Relaxed structures: CsKNa2S2

In CsKNa2S2, every S atom was replaced by Se or Te. Each began in the structure of CsKNa2S2, and the atoms and the lattice relaxed within its symmetry.

CsKNa2S2 (P4mm), relaxed in PBEsol (VASP):
{"group": "P4mm", "cell": {"a": 4.657, "c": 7.647}, "sites": [["Cs", "1a", 0, 0, 0.9988], ["K", "1b", 0.5, 0.5, 0.2959], ["Na", "2c", 0, 0.5, 0.6423], ["S", "1a", 0, 0, 0.4363], ["S", "1b", 0.5, 0.5, 0.8475]]}

CsKNa2Se2 (P4mm), held on the lattice of CsKNa2S2, relaxed in r2SCAN (VASP):
{"group": "P4mm", "cell": {"a": 4.692, "c": 7.706}, "sites": [["Cs", "1a", 0, 0, 0.9982], ["K", "1b", 0.5, 0.5, 0.2948], ["Na", "2c", 0, 0.5, 0.6425], ["Se", "1a", 0, 0, 0.4348], ["Se", "1b", 0.5, 0.5, 0.8504]]}

CsKNa2Se2 (P4mm), held on the lattice of CsKNa2S2, relaxed in PBEsol (VASP):
{"group": "P4mm", "cell": {"a": 4.657, "c": 7.647}, "sites": [["Cs", "1a", 0, 0, 0.9977], ["K", "1b", 0.5, 0.5, 0.2936], ["Na", "2c", 0, 0.5, 0.6427], ["Se", "1a", 0, 0, 0.4309], ["Se", "1b", 0.5, 0.5, 0.8556]]}
